Relaxed structures: TaNb4Mn5

Films of TaNb4Mn5 were cut with (110) or (101) faces. Each has the bulk's composition, and bare surfaces. Indices refer to the conventional cell of the ordered crystal (P4/mmm). On the cubic axes of the simpler crystal in which Nb and Ta aren't told apart, (110) is of the type {110} and (101) is of the type {510}. The in-plane lattice was held at the bulk's, and all atoms relaxed.

TaNb4Mn5 (P4/mmm), relaxed in PBEsol:
{"group": "P4/mmm", "cell": {"a": 3.026, "c": 15.142}, "sites": [["Mn", "1d", 0.5, 0.5, 0.5], ["Mn", "2h", 0.5, 0.5, 0.0999], ["Mn", "2h", 0.5, 0.5, 0.3], ["Nb", "2g", 0, 0, 0.2], ["Nb", "2g", 0, 0, 0.4], ["Ta", "1a", 0, 0, 0]]}

The (110) surface of TaNb4Mn5 (P4/mmm), 8.6 Å film, spin-polarized, relaxed in r2SCAN:
40
Lattice="15.2548 0 0 0 4.312 0 0 0 19.4186" pbc="T T F"
Nb 3.026 2.156 6.374
Nb 6.094 2.156 6.379
Nb 9.161 2.156 6.379
Nb 12.229 2.156 6.374
Mn 1.523 0 6.498
Mn 4.576 0 6.479
Mn 7.627 0 6.481
Mn 10.679 0 6.479
Mn 13.732 0 6.498
Ta 0 2.156 6.453
Nb 3.048 0 8.644
Nb 6.1 0 8.648
Nb 9.155 0 8.648
Nb 12.207 0 8.644
Mn 1.518 2.156 8.593
Mn 4.573 2.156 8.58
Mn 7.627 2.156 8.581
Mn 10.681 2.156 8.58
Mn 13.737 2.156 8.593
Ta 0 0 8.654
Mn 1.518 0 10.826
Mn 4.573 0 10.838
Mn 7.627 0 10.837
Mn 10.681 0 10.838
Mn 13.737 0 10.826
Ta 0 2.156 10.765
Nb 3.048 2.156 10.775
Nb 6.1 2.156 10.77
Nb 9.155 2.156 10.77
Nb 12.207 2.156 10.775
Mn 1.523 2.156 12.921
Mn 4.576 2.156 12.94
Mn 7.627 2.156 12.938
Mn 10.679 2.156 12.94
Mn 13.732 2.156 12.921
Ta 0 0 12.966
Nb 3.026 0 13.045
Nb 6.094 0 13.039
Nb 9.161 0 13.039
Nb 12.229 0 13.045

The (110) surface of TaNb4Mn5 (P4/mmm), 8.6 Å film, spin-polarized, relaxed in PBEsol:
40
Lattice="15.1422 0 0 0 4.2791 0 0 0 19.4186" pbc="T T F"
Nb 3.012 2.14 6.447
Nb 12.13 2.14 6.447
Ta 0 2.14 6.499
Nb 6.051 2.14 6.457
Nb 9.091 2.14 6.457
Mn 1.52 0 6.654
Mn 4.544 0 6.654
Mn 7.571 0 6.654
Mn 10.598 0 6.654
Mn 13.622 0 6.654
Ta 0 0 8.639
Nb 3.026 0 8.633
Nb 6.056 0 8.638
Nb 9.086 0 8.638
Nb 12.116 0 8.633
Mn 1.512 2.14 8.618
Mn 4.543 2.14 8.611
Mn 7.571 2.14 8.612
Mn 10.599 2.14 8.611
Mn 13.63 2.14 8.618
Mn 1.512 0 10.8
Mn 4.543 0 10.807
Mn 7.571 0 10.806
Mn 10.599 0 10.807
Mn 13.63 0 10.8
Ta 0 2.14 10.779
Nb 3.026 2.14 10.786
Nb 6.056 2.14 10.781
Nb 9.086 2.14 10.781
Nb 12.116 2.14 10.786
Mn 1.52 2.14 12.765
Mn 4.544 2.14 12.764
Mn 7.571 2.14 12.764
Mn 10.598 2.14 12.764
Mn 13.622 2.14 12.765
Ta 0 0 12.919
Nb 3.012 0 12.972
Nb 6.051 0 12.961
Nb 9.091 0 12.961
Nb 12.13 0 12.972

The (101) surface of TaNb4Mn5 (P4/mmm), 11.9 Å film, relaxed in r2SCAN:
40
Lattice="15.5565 0 0 0 3.049 0 0 0 24.2756" pbc="T T F"
Nb 8.796 0 6.579
Mn 1.096 1.525 6.674
Nb 11.869 0 7.212
Mn 4.248 1.525 7.277
Ta 14.987 0 7.615
Mn 7.379 1.525 7.689
Nb 2.41 0 8.149
Mn 10.181 1.525 8.264
Nb 5.398 0 8.731
Mn 13.11 1.525 8.824
Mn 0.55 1.525 9.429
Nb 8.38 0 9.539
Mn 3.587 1.525 10.043
Nb 11.368 0 10.127
Ta 14.353 0 10.631
Mn 6.6 1.525 10.664
Nb 1.8 0 11.167
Mn 9.587 1.525 11.289
Nb 4.802 0 11.759
Mn 12.577 1.525 11.864
Mn 15.549 1.525 12.412
Nb 7.768 0 12.516
Mn 2.983 1.525 12.987
Nb 10.77 0 13.108
Ta 13.773 0 13.645
Mn 5.97 1.525 13.612
Nb 1.202 0 14.149
Mn 8.983 1.525 14.233
Nb 4.19 0 14.736
Mn 12.02 1.525 14.846
Nb 7.172 0 15.544
Mn 15.016 1.525 15.452
Mn 2.389 1.525 16.011
Nb 10.16 0 16.126
Mn 5.191 1.525 16.587
Ta 13.139 0 16.66
Mn 8.322 1.525 16.998
Nb 0.701 0 17.063
Mn 11.474 1.525 17.601
Nb 3.774 0 17.697

The (101) surface of TaNb4Mn5 (P4/mmm), 11.9 Å film, relaxed in PBEsol:
40
Lattice="15.4416 0 0 0 3.0258 0 0 0 24.2756" pbc="T T F"
Nb 8.75 0 6.622
Mn 1.079 1.513 6.753
Nb 11.762 0 7.231
Mn 4.232 1.513 7.329
Ta 14.832 0 7.636
Mn 7.327 1.513 7.708
Nb 2.39 0 8.18
Mn 10.099 1.513 8.312
Nb 5.376 0 8.766
Mn 13.007 1.513 8.852
Mn 0.54 1.513 9.444
Nb 8.323 0 9.562
Mn 3.568 1.513 10.048
Nb 11.281 0 10.149
Ta 14.244 0 10.638
Mn 6.551 1.513 10.674
Nb 1.786 0 11.164
Mn 9.511 1.513 11.308
Nb 4.766 0 11.76
Mn 12.482 1.513 11.874
Mn 15.437 1.513 12.402
Nb 7.711 0 12.516
Mn 2.966 1.513 12.968
Nb 10.691 0 13.112
Ta 13.674 0 13.637
Mn 5.926 1.513 13.601
Nb 1.196 0 14.127
Mn 8.909 1.513 14.228
Nb 4.154 0 14.714
Mn 11.937 1.513 14.831
Mn 14.912 1.513 15.423
Nb 7.101 0 15.51
Mn 2.378 1.513 15.964
Nb 10.087 0 16.096
Ta 13.087 0 16.639
Mn 5.15 1.513 16.568
Mn 8.245 1.513 16.946
Nb 0.715 0 17.045
Mn 11.398 1.513 17.522
Nb 3.727 0 17.654
